Computed properties of HfSnS4 (I212121)

This crystal was derived from ZrSnS4 (I-4m2; itself made from SnO2 by substitution) by replacing Zr by Hf, then rearranging the Hf and Sn atoms into a pattern of space group I212121.

Structure relaxed by r2SCAN in the program VASP. Also run on that structure: the hybrid HSE06 (VASP). Relaxed separately: PBE (VASP).

Computing times, on virtual CPUs of a shared server
Method | k-points | One run
r2SCAN (VASP) | 3×3×3 | not given
r2SCAN (GPAW) | 3×3×3 | 44 min on 8 CPUs
PBE (VASP) | 3×3×3 | not given
SCAN (VASP) | 3×3×3 | not given
HSE06 (VASP) | 2×2×2 | not given
One run is the wall time to compute the 24-atom cell from scratch, at fixed geometry with those k-points, plus any analysis of its bands, orbitals and charges, which differs between methods.

A machine-learned potential finds that this structure, once disturbed, distorts and gains at least 7 meV per atom. The formation energy's elemental references include the S8 molecule.

Property | r2SCAN | HSE06 | PBE
Band gap (eV) | 0.87 | 1.41 | 0.52
Formation energy (eV/atom) | −0.988 | n/a | −0.807
Volume per atom (Å³) | 24.53 | n/a | 25.29
Harmonic-mean electron mass (m_e) | 0.340 | n/a | 0.258
Harmonic-mean hole mass (m_e) | 1.13 | n/a | 1.33

In r2SCAN the gap is indirect; the valence edge is mainly S p; the conduction edge is mainly S p and Sn s.

At 0 K, the machine-learned potential PET-OMAD-S finds it unstable, with imaginary vibration at the zone centre (down to 70i cm⁻¹). In r2SCAN another ordering, of space group C2/c, lies 7 meV/atom lower.

The crystal is orthorhombic, I212121 (No. 24), with a = 7.115 Å, b = 7.130 Å, c = 23.211 Å. Its sites are S 8d (0.212, 0.547, 0.1447), 8d (0.299, 0.036, 0.1064), 4c (0, 1/4, 0.7382), 4c (0, 1/4, 0.5201), 4c (0, 1/4, 0.2295), 4c (0, 1/4, 0.0203); Hf 4c (0, 1/4, 0.6289), 4a (0.748, 0, 1/4); Sn 4c (0, 1/4, 0.1245), 4b (1/4, 0.998, 0).